Relaxed structures: Bi

The outermost plane of Bi on both faces of a (11-20) film of Bi was replaced by Ge, As or Sn. The film has 12 atoms in its cell. They relaxed, at the in-plane lattice that an earlier step gave it.

A (11-20) film of Bi, about 14 Å thick, relaxed in PBE:
12
Lattice="6.6552 0.0064 0 -0.351 4.8141 0 0 0 24.4628" pbc="T T F"
Bi 5.14 0.204 6.581
Bi 1.165 4.617 6.581
Bi 1.623 2.155 8.543
Bi 4.681 2.666 8.543
Bi 1.529 0.053 11.225
Bi 4.775 4.768 11.225
Bi 1.623 2.357 13.238
Bi 4.682 2.463 13.238
Bi 1.529 0.256 15.92
Bi 4.775 4.565 15.92
Bi 4.668 2.213 17.882
Bi 1.637 2.608 17.882

A (11-20) film of Bi, about 14 Å thick, with Ge for the outermost Bi, relaxed in PBE:
12
Lattice="6.6552 0.0064 0 -0.351 4.8141 0 0 0 24.2885" pbc="T T F"
Ge 5.522 0.523 6.905
Ge 0.782 4.298 6.905
Bi 1.563 1.822 8.473
Bi 4.741 2.999 8.473
Bi 1.528 0.093 11.09
Bi 4.776 4.727 11.09
Bi 1.624 2.317 13.198
Bi 4.681 2.504 13.198
Bi 1.589 0.588 15.816
Bi 4.715 4.232 15.816
Ge 4.285 1.894 17.383
Ge 2.019 2.927 17.383

A (11-20) film of Bi, about 14 Å thick, with As for the outermost Bi, relaxed in PBE:
12
Lattice="6.6552 0.0064 0 -0.351 4.8141 0 0 0 24.2885" pbc="T T F"
As 5.471 0.034 6.971
As 0.833 4.786 6.971
Bi 1.615 2.274 8.546
Bi 4.689 2.547 8.546
Bi 1.51 0.104 11.079
Bi 4.794 4.716 11.079
Bi 1.642 2.306 13.209
Bi 4.662 2.514 13.209
Bi 1.537 0.137 15.742
Bi 4.767 4.684 15.742
As 1.968 2.438 17.318
As 4.336 2.383 17.318

A (11-20) film of Bi, about 14 Å thick, with Sn for the outermost Bi, relaxed in PBE:
12
Lattice="6.6552 0.0064 0 -0.351 4.8141 0 0 0 24.2885" pbc="T T F"
Sn 5.09 0.215 6.602
Sn 1.214 4.605 6.602
Bi 1.597 2.124 8.56
Bi 4.707 2.696 8.56
Bi 1.528 0.09 11.086
Bi 4.776 4.731 11.086
Bi 1.624 2.321 13.203
Bi 4.681 2.5 13.203
Bi 1.555 0.286 15.729
Bi 4.749 4.534 15.729
Sn 4.717 2.202 17.687
Sn 1.587 2.619 17.687
